Relaxed structures: VRuCoSi3

Hydrostatic pressure was applied to VRuCoSi3. The atoms and the lattice relaxed at each pressure.

VRuCoSi3 (R3m), relaxed in LDA (VASP):
{"group": "R3m", "cell": {"a": 3.803, "c": 19.636}, "sites": [["Co", "3a", 0, 0, 0.9997], ["Ru", "3a", 0, 0, 0.4976], ["Si", "3a", 0, 0, 0.3721], ["Si", "3a", 0, 0, 0.6246], ["Si", "3a", 0, 0, 0.8854], ["V", "3a", 0, 0, 0.1206]]}

VRuCoSi3 (R3m), relaxed in TM (VASP):
{"group": "R3m", "cell": {"a": 3.817, "c": 19.792}, "sites": [["Co", "3a", 0, 0, 0.9997], ["Ru", "3a", 0, 0, 0.4981], ["Si", "3a", 0, 0, 0.372], ["Si", "3a", 0, 0, 0.6243], ["Si", "3a", 0, 0, 0.886], ["V", "3a", 0, 0, 0.1199]]}

VRuCoSi3 (R3m), relaxed in rev-vdW-DF2 (CP2K):
{"group": "R3m", "cell": {"a": 3.855, "c": 19.872}, "sites": [["Co", "3a", 0, 0, 0.0001], ["Ru", "3a", 0, 0, 0.5022], ["Si", "3a", 0, 0, 0.1149], ["Si", "3a", 0, 0, 0.3758], ["Si", "3a", 0, 0, 0.6274], ["V", "3a", 0, 0, 0.8796]]}

VRuCoSi3 (R3m), at 3 GPa, relaxed in r2SCAN (our DFT code):
{"group": "R3m", "cell": {"a": 3.806, "c": 19.733}, "sites": [["Co", "3a", 0, 0, 0.9998], ["Ru", "3a", 0, 0, 0.4975], ["Si", "3a", 0, 0, 0.3718], ["Si", "3a", 0, 0, 0.624], ["Si", "3a", 0, 0, 0.8864], ["V", "3a", 0, 0, 0.1204]]}

VRuCoSi3 (R3m), at 3 GPa, relaxed in PBEsol (our DFT code):
{"group": "R3m", "cell": {"a": 3.8, "c": 19.633}, "sites": [["Co", "3a", 0, 0, 0.0003], ["Ru", "3a", 0, 0, 0.5022], ["Si", "3a", 0, 0, 0.1146], ["Si", "3a", 0, 0, 0.3755], ["Si", "3a", 0, 0, 0.6279], ["V", "3a", 0, 0, 0.8796]]}

VRuCoSi3 (R3m), at 3 GPa, relaxed in LDA (VASP):
{"group": "R3m", "cell": {"a": 3.784, "c": 19.547}, "sites": [["Co", "3a", 0, 0, 0.9998], ["Ru", "3a", 0, 0, 0.4977], ["Si", "3a", 0, 0, 0.372], ["Si", "3a", 0, 0, 0.6247], ["Si", "3a", 0, 0, 0.8855], ["V", "3a", 0, 0, 0.1204]]}

VRuCoSi3 (R3m), at 3 GPa, relaxed in HSE06 (our DFT code):
{"group": "R3m", "cell": {"a": 3.782, "c": 19.764}, "sites": [["Co", "3a", 0, 0, 0.0001], ["Ru", "3a", 0, 0, 0.5031], ["Si", "3a", 0, 0, 0.1125], ["Si", "3a", 0, 0, 0.3769], ["Si", "3a", 0, 0, 0.6278], ["V", "3a", 0, 0, 0.8795]]}

VRuCoSi3 (R3m), at 3 GPa, relaxed in rev-vdW-DF2 (CP2K):
{"group": "R3m", "cell": {"a": 3.833, "c": 19.769}, "sites": [["Co", "3a", 0, 0, 0], ["Ru", "3a", 0, 0, 0.4978], ["Si", "3a", 0, 0, 0.3724], ["Si", "3a", 0, 0, 0.6244], ["Si", "3a", 0, 0, 0.8852], ["V", "3a", 0, 0, 0.1202]]}

VRuCoSi3 (R3m), at 6 GPa, relaxed in r2SCAN (our DFT code):
{"group": "R3m", "cell": {"a": 3.787, "c": 19.644}, "sites": [["Co", "3a", 0, 0, 0.9998], ["Ru", "3a", 0, 0, 0.4976], ["Si", "3a", 0, 0, 0.3716], ["Si", "3a", 0, 0, 0.6242], ["Si", "3a", 0, 0, 0.8865], ["V", "3a", 0, 0, 0.1203]]}

VRuCoSi3 (R3m), at 6 GPa, relaxed in PBEsol (our DFT code):
{"group": "R3m", "cell": {"a": 3.782, "c": 19.548}, "sites": [["Co", "3a", 0, 0, 0.9998], ["Ru", "3a", 0, 0, 0.4979], ["Si", "3a", 0, 0, 0.3719], ["Si", "3a", 0, 0, 0.6246], ["Si", "3a", 0, 0, 0.8855], ["V", "3a", 0, 0, 0.1203]]}

VRuCoSi3 (R3m), at 6 GPa, relaxed in LDA (VASP):
{"group": "R3m", "cell": {"a": 3.765, "c": 19.467}, "sites": [["Co", "3a", 0, 0, 0.0002], ["Ru", "3a", 0, 0, 0.5023], ["Si", "3a", 0, 0, 0.1144], ["Si", "3a", 0, 0, 0.3752], ["Si", "3a", 0, 0, 0.6282], ["V", "3a", 0, 0, 0.8798]]}

VRuCoSi3 (R3m), at 6 GPa, relaxed in HSE06 (our DFT code):
{"group": "R3m", "cell": {"a": 3.764, "c": 19.674}, "sites": [["Co", "3a", 0, 0, 0.9999], ["Ru", "3a", 0, 0, 0.4969], ["Si", "3a", 0, 0, 0.372], ["Si", "3a", 0, 0, 0.6233], ["Si", "3a", 0, 0, 0.8875], ["V", "3a", 0, 0, 0.1204]]}

VRuCoSi3 (R3m), at 6 GPa, relaxed in rev-vdW-DF2 (CP2K):
{"group": "R3m", "cell": {"a": 3.813, "c": 19.675}, "sites": [["Co", "3a", 0, 0, 0], ["Ru", "3a", 0, 0, 0.5021], ["Si", "3a", 0, 0, 0.1147], ["Si", "3a", 0, 0, 0.3755], ["Si", "3a", 0, 0, 0.6278], ["V", "3a", 0, 0, 0.8799]]}

VRuCoSi3 (R3m), at 12 GPa, relaxed in r2SCAN (our DFT code):
{"group": "R3m", "cell": {"a": 3.753, "c": 19.48}, "sites": [["Co", "3a", 0, 0, 0.9999], ["Ru", "3a", 0, 0, 0.4977], ["Si", "3a", 0, 0, 0.3713], ["Si", "3a", 0, 0, 0.6245], ["Si", "3a", 0, 0, 0.8866], ["V", "3a", 0, 0, 0.12]]}

VRuCoSi3 (R3m), at 12 GPa, relaxed in PBEsol (our DFT code):
{"group": "R3m", "cell": {"a": 3.747, "c": 19.392}, "sites": [["Co", "3a", 0, 0, 0.0002], ["Ru", "3a", 0, 0, 0.5021], ["Si", "3a", 0, 0, 0.1143], ["Si", "3a", 0, 0, 0.3752], ["Si", "3a", 0, 0, 0.6283], ["V", "3a", 0, 0, 0.8799]]}

VRuCoSi3 (R3m), at 12 GPa, relaxed in LDA (VASP):
{"group": "R3m", "cell": {"a": 3.733, "c": 19.317}, "sites": [["Co", "3a", 0, 0, 0.0001], ["Ru", "3a", 0, 0, 0.5022], ["Si", "3a", 0, 0, 0.1142], ["Si", "3a", 0, 0, 0.375], ["Si", "3a", 0, 0, 0.6285], ["V", "3a", 0, 0, 0.88]]}

VRuCoSi3 (R3m), at 12 GPa, relaxed in TM (VASP):
{"group": "R3m", "cell": {"a": 3.746, "c": 19.469}, "sites": [["Co", "3a", 0, 0, 0.0001], ["Ru", "3a", 0, 0, 0.5017], ["Si", "3a", 0, 0, 0.1137], ["Si", "3a", 0, 0, 0.3752], ["Si", "3a", 0, 0, 0.6285], ["V", "3a", 0, 0, 0.8807]]}

VRuCoSi3 (R3m), at 12 GPa, relaxed in HSE06 (our DFT code):
{"group": "R3m", "cell": {"a": 3.732, "c": 19.517}, "sites": [["Co", "3a", 0, 0, 0], ["Ru", "3a", 0, 0, 0.5029], ["Si", "3a", 0, 0, 0.1125], ["Si", "3a", 0, 0, 0.3764], ["Si", "3a", 0, 0, 0.6283], ["V", "3a", 0, 0, 0.8799]]}

VRuCoSi3 (R3m), at 12 GPa, relaxed in rev-vdW-DF2 (CP2K):
{"group": "R3m", "cell": {"a": 3.775, "c": 19.508}, "sites": [["Co", "3a", 0, 0, 0], ["Ru", "3a", 0, 0, 0.5021], ["Si", "3a", 0, 0, 0.1144], ["Si", "3a", 0, 0, 0.3752], ["Si", "3a", 0, 0, 0.6281], ["V", "3a", 0, 0, 0.8802]]}
